Relaxed structures: WO3

The crystal structure of WO3 was changed from P-421m to P4/nmm, P4/ncc, Pm-3m or P6/mmm. The composition was held, and the atoms and the lattice relaxed within each structure's symmetry.

WO3 (P-421m), relaxed in PBE (VASP):
{"group": "P-42_1m", "cell": {"a": 7.654, "c": 3.919}, "sites": [["O", "4e", 0.2449, 0.7449, 0.5083], ["O", "8f", 0.0048, 0.2508, 0.0041], ["W", "4e", 0.2324, 0.7324, 0.0531]]}

WO3 (P4/ncc), relaxed in PBE (VASP):
{"group": "P4/ncc", "origin": 2, "cell": {"a": 5.341, "c": 7.97}, "sites": [["O", "4c", 0.25, 0.25, 0.4961], ["O", "8f", 0.0248, 0.5248, 0.25], ["W", "4c", 0.25, 0.25, 0.218]]}
